Computed properties of Cu2HgSnTe4 (Aem2)

Cu2HgSnTe4 was modelled from Cu2HgSnTe4 (I-42m) by rearranging the Cu and Hg atoms into a pattern of space group Aem2.

Method
The geometry is from r2SCAN (VASP, 500 eV cutoff) under symmetry constraints. Values from the hybrid HSE06 (VASP) follow a separate relaxation.

Computing times, on virtual CPUs of a shared Intel Xeon server
Method | k-points | One run
r2SCAN (VASP) | 3×3×3 | 4.6 min on 12 CPUs
M06-2X (VASP) | 2×2×2 | 6.9 min on 12 CPUs
HSE06 (VASP) | 2×2×2 | 12 min on 16 CPUs
One run is the wall time to compute the 16-atom cell from scratch, at fixed geometry with those k-points, plus any analysis of its bands, orbitals and charges, which differs between methods. Semilocal runs correct the energies, forces and stresses of HSE06 (VASP) for a coarse k-mesh, and a single run's time leaves them out.

Spin-orbit coupling is left out of the properties listed below, though the crystal holds Hg and Te. The HSE06 k-mesh is coarse, which can put its gap about 0.1 eV off.

Properties
Band gap (eV): r2SCAN gives 0.00, HSE06 gives 0.47
Formation energy (eV/atom): r2SCAN gives −0.182, HSE06 gives −0.266
Volume per atom (Å³): r2SCAN gives 30.26, HSE06 gives 30.34

It has no band gap in r2SCAN. M06-2X typically makes a semiconductor's gap 2.3 eV too wide. The hybrid M06-2X in the program VASP disagrees on the band gap, giving 2.86 eV. Local-orbital BLYP in the program SIESTA disagrees on the volume per atom, giving 33.27 Å³.

Experiment
A sample of this composition has been made, with a cell that fits I-42m (quoted by Sarmadian et al., 2016).

Stability
At 0 K, the machine-learned potential SevenNet-l3i5 finds no imaginary vibration at the zone centre. In r2SCAN another ordering, of space group Fmm2, lies 9 meV/atom lower.

Structure
The crystal is orthorhombic (Aem2). Its primitive cell in POSCAR format:
Cu2HgSnTe4
1.0
3.1001 3.1001 -6.2534
3.1001 3.1001 6.2534
6.2444 -6.2444 0
Cu Hg Sn Te
4 2 2 8
Direct
0.9937 0.5063 0.25
0.4937 0.0063 0.25
0.9999 0.0001 0.0172
0.4999 0.5001 0.4828
0.5096 0.9904 0.75
0.0096 0.4904 0.75
0.5008 0.4992 0.0093
0.0008 0.9992 0.4907
0.6365 0.3635 0.2626
0.1123 0.8877 0.7708
0.107 0.3599 0.0235
0.607 0.8599 0.4765
0.6123 0.3877 0.7292
0.1365 0.8635 0.2374
0.6401 0.893 0.0235
0.1401 0.393 0.4765